Relaxed structures: CdSb4

In CdSb4, every Cd atom was replaced by Zn or Hg. Each began in the structure of CdSb4, and the atoms and the lattice relaxed within its symmetry.

ZnSb4 (P21/c), unstable to distortion according to a learned potential, relaxed in PBE (VASP):
{"group": "P2_1/c", "cell": {"a": 6.047, "b": 5.923, "c": 8.679, "beta": 90.86}, "sites": [["Sb", "4e", 0.2089, 0.207, 0.7664], ["Sb", "4e", 0.3782, 0.6642, 0.0878], ["Zn", "2a", 0, 0, 0]]}

ZnSb4 (P21/c), held on the lattice of CdSb4, relaxed in PBE (VASP):
{"group": "P2_1/c", "cell": {"a": 6.223, "b": 6.028, "c": 9.052, "beta": 90.6}, "sites": [["Sb", "4e", 0.2126, 0.1998, 0.7724], ["Sb", "4e", 0.3855, 0.6576, 0.0922], ["Zn", "2a", 0, 0, 0]]}
